Relaxed structures: Sn2GeSe6

Biaxial strain was applied to Sn2GeSe6 in the (001) plane. Positive strain is tensile. Indices refer to the conventional cell of the ordered crystal (C2/m). The atoms and the rest of the lattice relaxed, so that the only stress is the imposed one.

Sn2GeSe6 (C2/m), -2.4% biaxial strain in the (001) plane, relaxed in PBE+D3(BJ) (VASP):
{"group": "C2/m", "cell": {"a": 13.335, "b": 3.677, "c": 9.037, "beta": 104.04}, "sites": [["Ge", "2b", 0, 0.5, 0], ["Se", "4i", 0.0169, 0.5, 0.2937], ["Se", "4i", 0.1398, 0, 0.0194], ["Se", "4i", 0.1822, 0, 0.6383], ["Sn", "4i", 0.1674, 0, 0.3287]]}

Sn2GeSe6 (C2/m), -1.2% biaxial strain in the (001) plane, relaxed in PBE+D3(BJ) (VASP):
{"group": "C2/m", "cell": {"a": 13.499, "b": 3.722, "c": 8.955, "beta": 104.12}, "sites": [["Ge", "2b", 0, 0.5, 0], ["Se", "4i", 0.0185, 0.5, 0.2957], ["Se", "4i", 0.1377, 0, 0.0179], ["Se", "4i", 0.1848, 0, 0.6411], ["Sn", "4i", 0.1669, 0, 0.3292]]}

Sn2GeSe6 (C2/m), +1.2% biaxial strain in the (001) plane, relaxed in PBE+D3(BJ) (VASP):
{"group": "C2/m", "cell": {"a": 13.827, "b": 3.812, "c": 8.805, "beta": 104.38}, "sites": [["Ge", "2b", 0, 0.5, 0], ["Se", "4i", 0.0213, 0.5, 0.2995], ["Se", "4i", 0.1339, 0, 0.0154], ["Se", "4i", 0.1898, 0, 0.646], ["Sn", "4i", 0.1659, 0, 0.3302]]}

Sn2GeSe6 (C2/m), +2.4% biaxial strain in the (001) plane, relaxed in PBE+D3(BJ) (VASP):
{"group": "C2/m", "cell": {"a": 13.991, "b": 3.858, "c": 8.726, "beta": 104.5}, "sites": [["Ge", "2b", 0, 0.5, 0], ["Se", "4i", 0.0226, 0.5, 0.3017], ["Se", "4i", 0.132, 0, 0.0142], ["Se", "4i", 0.1925, 0, 0.6488], ["Sn", "4i", 0.1653, 0, 0.3307]]}

Sn2GeSe6 (C2/m), +2.4% biaxial strain in the (001) plane, other dimensions held, relaxed in PBE+D3(BJ) (VASP):
{"group": "C2/m", "cell": {"a": 13.991, "b": 3.858, "c": 8.89, "beta": 104.55}, "sites": [["Ge", "2b", 0, 0.5, 0], ["Se", "4i", 0.0232, 0.5, 0.2978], ["Se", "4i", 0.1325, 0, 0.0161], ["Se", "4i", 0.1911, 0, 0.6442], ["Sn", "4i", 0.1662, 0, 0.3295]]}
